Relaxed structures: BaCaAs2

In BaCaAs2, every Ca atom was replaced by Mg or Sr. Each began in the structure of BaCaAs2, and the atoms and the lattice relaxed within its symmetry.

BaCaAs2 (P-6m2), relaxed in OFR2 (VASP):
{"group": "P-6m2", "cell": {"a": 4.725, "c": 6.309}, "sites": [["As", "2h", "1/3", "2/3", 0.2995], ["Ba", "1e", "2/3", "1/3", 0], ["Ca", "1b", 0, 0, 0.5]]}

BaMgAs2 (P-6m2), unstable to distortion according to a learned potential, relaxed in PBEsol (VASP):
{"group": "P-6m2", "cell": {"a": 4.448, "c": 6.396}, "sites": [["As", "2h", "1/3", "2/3", 0.3019], ["Ba", "1e", "2/3", "1/3", 0], ["Mg", "1b", 0, 0, 0.5]]}

BaMgAs2 (P-6m2), unstable to distortion according to a learned potential, relaxed in OFR2 (VASP):
{"group": "P-6m2", "cell": {"a": 4.44, "c": 6.402}, "sites": [["As", "2h", "1/3", "2/3", 0.3036], ["Ba", "1e", "2/3", "1/3", 0], ["Mg", "1b", 0, 0, 0.5]]}

BaSrAs2 (P-6m2), relaxed in PBEsol (VASP):
{"group": "P-6m2", "cell": {"a": 4.919, "c": 6.22}, "sites": [["As", "2h", "1/3", "2/3", 0.2923], ["Ba", "1e", "2/3", "1/3", 0], ["Sr", "1b", 0, 0, 0.5]]}

BaSrAs2 (P-6m2), relaxed in OFR2 (VASP):
{"group": "P-6m2", "cell": {"a": 4.911, "c": 6.269}, "sites": [["As", "2h", "1/3", "2/3", 0.294], ["Ba", "1e", "2/3", "1/3", 0], ["Sr", "1b", 0, 0, 0.5]]}

BaSrAs2 (P-6m2), held on the lattice of BaCaAs2, relaxed in r2SCAN (VASP):
{"group": "P-6m2", "cell": {"a": 4.777, "c": 6.395}, "sites": [["As", "2h", "1/3", "2/3", 0.2976], ["Ba", "1e", "2/3", "1/3", 0], ["Sr", "1b", 0, 0, 0.5]]}

BaSrAs2 (P-6m2), held on the lattice of BaCaAs2, relaxed in PBEsol (VASP):
{"group": "P-6m2", "cell": {"a": 4.736, "c": 6.268}, "sites": [["As", "2h", "1/3", "2/3", 0.2936], ["Ba", "1e", "2/3", "1/3", 0], ["Sr", "1b", 0, 0, 0.5]]}

BaSrAs2 (P-6m2), held on the lattice of BaCaAs2, relaxed in OFR2 (VASP):
{"group": "P-6m2", "cell": {"a": 4.726, "c": 6.305}, "sites": [["As", "2h", "1/3", "2/3", 0.2947], ["Ba", "1e", "2/3", "1/3", 0], ["Sr", "1b", 0, 0, 0.5]]}
